Relaxed structures: ZnS

A uniaxial stress strained ZnS along [11-20]. Positive strain is tensile. The atoms and the rest of the lattice relaxed, so that the only stress is the imposed one.

ZnS (P63mc), relaxed in AM05 (VASP):
{"group": "P6_3mc", "cell": {"a": 3.797, "c": 12.429}, "sites": [["S", "2a", 0, 0, 0.1873], ["S", "2b", "1/3", "2/3", 0.4376], ["Zn", "2a", 0, 0, 0.0001], ["Zn", "2b", "1/3", "2/3", 0.25]]}

ZnS (P63mc), relaxed in vdW-DF3-opt2 (Quantum ESPRESSO):
{"group": "P6_3mc", "cell": {"a": 3.806, "c": 12.474}, "sites": [["S", "2a", 0, 0, 0.1871], ["S", "2b", "1/3", "2/3", 0.4375], ["Zn", "2a", 0, 0, 0.0002], ["Zn", "2b", "1/3", "2/3", 0.2501]]}

ZnS (P63mc), relaxed in LDA (SIESTA):
{"group": "P6_3mc", "cell": {"a": 3.774, "c": 12.35}, "sites": [["S", "2a", 0, 0, 0.1873], ["S", "2b", "1/3", "2/3", 0.4376], ["Zn", "2a", 0, 0, 0.5], ["Zn", "2b", "1/3", "2/3", 0.2501]]}

ZnS (P63mc), -2.4% uniaxial strain along [11-20], relaxed in r2SCAN (our DFT code):
{"group": "Cmc2_1", "cell": {"a": 3.717, "b": 6.658, "c": 12.521}, "sites": [["S", "4a", 0, 0.0008, 0.3133], ["S", "4a", 0, 0.3259, 0.063], ["Zn", "4a", 0, 0.0029, 0.4993], ["Zn", "4a", 0, 0.3296, 0.2494]]}

ZnS (P63mc), -2.4% uniaxial strain along [11-20], relaxed in AM05 (VASP):
{"group": "Cmc2_1", "cell": {"a": 3.706, "b": 6.637, "c": 12.483}, "sites": [["S", "4a", 0, 0.0013, 0.3133], ["S", "4a", 0, 0.3258, 0.063], ["Zn", "4a", 0, 0.0032, 0.4993], ["Zn", "4a", 0, 0.3303, 0.2494]]}

ZnS (P63mc), -2.4% uniaxial strain along [11-20], relaxed in vdW-DF3-opt2 (Quantum ESPRESSO):
{"group": "Cmc2_1", "cell": {"a": 3.715, "b": 6.656, "c": 12.529}, "sites": [["S", "4a", 0, 0.001, 0.3134], ["S", "4a", 0, 0.3258, 0.0631], ["Zn", "4a", 0, 0.0029, 0.4992], ["Zn", "4a", 0, 0.3297, 0.2493]]}

ZnS (P63mc), -2.4% uniaxial strain along [11-20], relaxed in LDA (SIESTA):
{"group": "Cmc2_1", "cell": {"a": 3.683, "b": 6.598, "c": 12.41}, "sites": [["S", "4a", 0, 0.0013, 0.3133], ["S", "4a", 0, 0.3263, 0.063], ["Zn", "4a", 0, 0.0023, 0.4994], ["Zn", "4a", 0, 0.33, 0.2493]]}

ZnS (P63mc), -1.2% uniaxial strain along [11-20], relaxed in AM05 (VASP):
{"group": "Cmc2_1", "cell": {"a": 3.752, "b": 6.607, "c": 12.456}, "sites": [["S", "4a", 0, 0.0008, 0.313], ["S", "4a", 0, 0.3294, 0.0627], ["Zn", "4a", 0, 0.0018, 0.4996], ["Zn", "4a", 0, 0.332, 0.2497]]}

ZnS (P63mc), -1.2% uniaxial strain along [11-20], relaxed in vdW-DF3-opt2 (Quantum ESPRESSO):
{"group": "Cmc2_1", "cell": {"a": 3.76, "b": 6.625, "c": 12.502}, "sites": [["S", "4a", 0, 0.0005, 0.3131], ["S", "4a", 0, 0.3295, 0.0628], ["Zn", "4a", 0, 0.0015, 0.4995], ["Zn", "4a", 0, 0.3316, 0.2496]]}

ZnS (P63mc), -1.2% uniaxial strain along [11-20], relaxed in LDA (SIESTA):
{"group": "Cmc2_1", "cell": {"a": 3.728, "b": 6.567, "c": 12.38}, "sites": [["S", "4a", 0, 0.0008, 0.313], ["S", "4a", 0, 0.3296, 0.0627], ["Zn", "4a", 0, 0.0014, 0.4997], ["Zn", "4a", 0, 0.3318, 0.2496]]}

ZnS (P63mc), +1.2% uniaxial strain along [11-20], relaxed in AM05 (VASP):
{"group": "Cmc2_1", "cell": {"a": 3.843, "b": 6.547, "c": 12.401}, "sites": [["S", "4a", 0, 0.0008, 0.3125], ["S", "4a", 0, 0.3375, 0.5621], ["Zn", "4a", 0, 0.0021, 0.5002], ["Zn", "4a", 0, 0.3347, 0.7502]]}

ZnS (P63mc), +1.2% uniaxial strain along [11-20], relaxed in vdW-DF3-opt2 (Quantum ESPRESSO):
{"group": "Cmc2_1", "cell": {"a": 3.852, "b": 6.56, "c": 12.447}, "sites": [["S", "4a", 0, 0.0006, 0.3126], ["S", "4a", 0, 0.3373, 0.5622], ["Zn", "4a", 0, 0.0017, 0.5], ["Zn", "4a", 0, 0.335, 0.7502]]}

ZnS (P63mc), +1.2% uniaxial strain along [11-20], relaxed in LDA (SIESTA):
{"group": "Cmc2_1", "cell": {"a": 3.819, "b": 6.504, "c": 12.322}, "sites": [["S", "4a", 0, 0.0006, 0.3125], ["S", "4a", 0, 0.3373, 0.5621], ["Zn", "4a", 0, 0.0016, 0.5003], ["Zn", "4a", 0, 0.335, 0.7501]]}

ZnS (P63mc), +2.4% uniaxial strain along [11-20], relaxed in AM05 (VASP):
{"group": "Cmc2_1", "cell": {"a": 3.889, "b": 6.515, "c": 12.372}, "sites": [["S", "4a", 0, 0.0011, 0.3122], ["S", "4a", 0, 0.3414, 0.5619], ["Zn", "4a", 0, 0.0038, 0.5004], ["Zn", "4a", 0, 0.3365, 0.7505]]}

ZnS (P63mc), +2.4% uniaxial strain along [11-20], relaxed in vdW-DF3-opt2 (Quantum ESPRESSO):
{"group": "Cmc2_1", "cell": {"a": 3.897, "b": 6.527, "c": 12.418}, "sites": [["S", "4a", 0, 0.0011, 0.3123], ["S", "4a", 0, 0.3416, 0.5619], ["Zn", "4a", 0, 0.0037, 0.5003], ["Zn", "4a", 0, 0.3367, 0.7504]]}

ZnS (P63mc), +2.4% uniaxial strain along [11-20], relaxed in LDA (SIESTA):
{"group": "Cmc2_1", "cell": {"a": 3.864, "b": 6.472, "c": 12.291}, "sites": [["S", "4a", 0, 0.0013, 0.3122], ["S", "4a", 0, 0.3414, 0.5618], ["Zn", "4a", 0, 0.0034, 0.5006], ["Zn", "4a", 0, 0.3366, 0.7504]]}

ZnS (P63mc), +2.4% uniaxial strain along [11-20], other dimensions held, relaxed in AM05 (VASP):
{"group": "Cmc2_1", "cell": {"a": 3.889, "b": 6.577, "c": 12.429}, "sites": [["S", "4a", 0, 0.0009, 0.3123], ["S", "4a", 0, 0.3388, 0.5619], ["Zn", "4a", 0, 0.0026, 0.5004], ["Zn", "4a", 0, 0.3353, 0.7504]]}

ZnS (P63mc), +2.4% uniaxial strain along [11-20], other dimensions held, relaxed in vdW-DF3-opt2 (Quantum ESPRESSO):
{"group": "Cmc2_1", "cell": {"a": 3.897, "b": 6.592, "c": 12.474}, "sites": [["S", "4a", 0, 0.0008, 0.3123], ["S", "4a", 0, 0.3389, 0.5619], ["Zn", "4a", 0, 0.0025, 0.5003], ["Zn", "4a", 0, 0.3356, 0.7504]]}

ZnS (P63mc), +2.4% uniaxial strain along [11-20], other dimensions held, relaxed in LDA (SIESTA):
{"group": "Cmc2_1", "cell": {"a": 3.864, "b": 6.536, "c": 12.35}, "sites": [["S", "4a", 0, 0.0008, 0.3122], ["S", "4a", 0, 0.3386, 0.5618], ["Zn", "4a", 0, 0.0021, 0.5006], ["Zn", "4a", 0, 0.3356, 0.7504]]}
